Computed properties of Sn3Zn2Te5 (R-3m)

Sn3Zn2Te5 was modelled from Pb3Cd2Te5 (R-3m; itself made from PbTe by substitution) by replacing Cd by Zn, then replacing Pb by Sn.

r2SCAN: meta-GGA DFT (VASP), gave the structure
PBEsol: plane-wave DFT (VASP), relaxed for itself
PET-OMat-S: machine-learned potential, relaxed for itself

Computing times, on virtual CPUs of a shared Intel Xeon server
Method | k-points | One run
r2SCAN (VASP) | 9×9×9 | 4.8 min on 16 CPUs
PBEsol (VASP) | 9×9×9 | 2.1 min on 8 CPUs
HSE06 (VASP) | 8×8×8 | 3.8 h on 16 CPUs
PET-OMat-S | n/a | under 1 s on 1 CPU
One run is the wall time to compute the 10-atom cell from scratch, at fixed geometry with those k-points, plus any analysis of its bands, orbitals and charges, which differs between methods. HSE06 (VASP) takes its exact exchange from every second k-point along each axis.

A machine-learned potential finds that this structure, once disturbed, distorts and gains at least 47 meV per atom. The density of states is a broadened average over interpolated bands, and can be 20% or more from the value at the Fermi level itself.

{"space_group": "R-3m (No. 166, hexagonal axes)", "abc_angstrom": [4.308, 4.308, 53.203], "angles": [90, 90, 120], "sites": [["Zn", "6c", 0, 0, 0.1961], ["Te", "6c", 0, 0, 0.1078], ["Te", "3b", 0, 0, 0.5], ["Te", "6c", 0, 0, 0.2973], ["Sn", "6c", 0, 0, 0.4055], ["Sn", "3a", 0, 0, 0]]}

Property | r2SCAN | PBEsol | PET-OMat-S
Formation energy (eV/atom) | −0.233 | −0.226 | −0.240
Volume per atom (Å³) | 28.50 | 27.45 | 29.08
Bulk modulus (GPa) | n/a | n/a | 42
Density of states at E_F (states/eV per atom) | 0.14 | 0.19 | n/a

It has no band gap in r2SCAN. It has none in HSE06 either.

At 0 K, PET-OMat-S finds it unstable, with imaginary vibration at the zone centre (down to 36i cm⁻¹).